Relaxed structures: Sc2InN3

A uniaxial stress strained Sc2InN3 along [001]. Positive strain is tensile. The atoms and the rest of the lattice relaxed, so that the only stress is the imposed one.

Sc2InN3 (I4/mmm), -2.4% uniaxial strain along [001], relaxed in PBEsol (Quantum ESPRESSO):
{"group": "I4/mmm", "cell": {"a": 3.217, "c": 13.337}, "sites": [["In", "2a", 0, 0, 0], ["N", "2b", 0, 0, 0.5], ["N", "4e", 0, 0, 0.1712], ["Sc", "4e", 0, 0, 0.3325]]}

Sc2InN3 (I4/mmm), -1.2% uniaxial strain along [001], relaxed in PBEsol (Quantum ESPRESSO):
{"group": "I4/mmm", "cell": {"a": 3.206, "c": 13.501}, "sites": [["In", "2a", 0, 0, 0], ["N", "2b", 0, 0, 0.5], ["N", "4e", 0, 0, 0.1714], ["Sc", "4e", 0, 0, 0.3322]]}

Sc2InN3 (I4/mmm), +1.2% uniaxial strain along [001], relaxed in PBEsol (Quantum ESPRESSO):
{"group": "I4/mmm", "cell": {"a": 3.187, "c": 13.829}, "sites": [["In", "2a", 0, 0, 0], ["N", "2b", 0, 0, 0.5], ["N", "4e", 0, 0, 0.1719], ["Sc", "4e", 0, 0, 0.3316]]}

Sc2InN3 (I4/mmm), +2.4% uniaxial strain along [001], relaxed in PBEsol (Quantum ESPRESSO):
{"group": "I4/mmm", "cell": {"a": 3.178, "c": 13.993}, "sites": [["In", "2a", 0, 0, 0], ["N", "2b", 0, 0, 0.5], ["N", "4e", 0, 0, 0.1722], ["Sc", "4e", 0, 0, 0.3312]]}

Sc2InN3 (I4/mmm), +2.4% uniaxial strain along [001], other dimensions held, relaxed in PBEsol (Quantum ESPRESSO):
{"group": "I4/mmm", "cell": {"a": 3.196, "c": 13.993}, "sites": [["In", "2a", 0, 0, 0], ["N", "2b", 0, 0, 0.5], ["N", "4e", 0, 0, 0.1722], ["Sc", "4e", 0, 0, 0.3312]]}
